BaCdMnZn2As2O2 (I4mm)

This crystal was built from BaSrMnZn2As2O2 (I4mm) by replacing Sr by Cd.

Method
Structure relaxed by r2SCAN in the program VASP. Relaxed separately: PBEsol (VASP) and the machine-learned potential SevenNet-0.

Computing times, on virtual CPUs of a shared Intel Xeon server
Method | k-points | One run
r2SCAN (VASP) | 8×8×8 | not given
PBEsol (VASP) | 8×8×8 | not given
SevenNet-0 | n/a | under 1 s on 1 CPU
PBEsol+DMFT (w2dynamics) | 8×8×8 | 10 min on 8 CPUs
One run is the wall time to compute the 9-atom cell from scratch, at fixed geometry with those k-points, plus any analysis of its bands, orbitals and charges, which differs between methods. DMFT's k-points and times are for primitive cells, which can have fewer atoms, and one run covers its bands and all the iterations of its loop.

A machine-learned potential finds that this structure, once disturbed, distorts and gains at least 32 meV per atom. The formation energy's elemental references include antiferromagnetic fcc Mn. The density of states is a broadened average over interpolated bands, and can be 20% or more from the value at the Fermi level itself. The spins were started parallel, and another order may lie lower.

Properties
Method | Formation energy (eV/atom) | Spin moment per atom (μB) | Volume per atom (Å³) | Density of states at E_F (states/eV per atom)
r2SCAN | −1.139 | 0.52 | 17.79 | 0.11
PBEsol | −0.920 | 0.51 | 17.20 | 0.17
SevenNet-0 | n/a | n/a | 18.71 | n/a

It has no band gap in r2SCAN. Dynamical mean-field theory (PBEsol+DMFT in w2dynamics; U = 6.8 eV and J = 0.76 eV on Mn d; a static U of 2 eV on As p and 8 eV on O p) describes the paramagnet at 600 K. Such results depend on U and J, and some true Mott insulators stay metals. The paramagnet is a metal whose carriers scatter off the localised d electrons of Mn, so no mass enhancement is given. It has unscreened d moments of up to 4.6 μB.

Stability
At 0 K, SevenNet-0 finds it unstable, with imaginary vibration at the zone centre (down to 39i cm⁻¹).

Structure
data_BaCdMnZn2As2O2
_symmetry_space_group_name_H-M 'I4mm'
_symmetry_Int_Tables_number 107
_cell_length_a 4.072
_cell_length_b 4.072
_cell_length_c 19.318
_cell_angle_alpha 90
_cell_angle_beta 90
_cell_angle_gamma 90
loop_
_atom_site_label
_atom_site_fract_x
_atom_site_fract_y
_atom_site_fract_z
O1 0 0.5 0.4017
Mn1 0 0 0.3895
Zn1 0 0.5 0.1684
As1 0 0 0.5902
As2 0 0 0.2503
Cd1 0 0 0.8176
Ba1 0 0 0.9935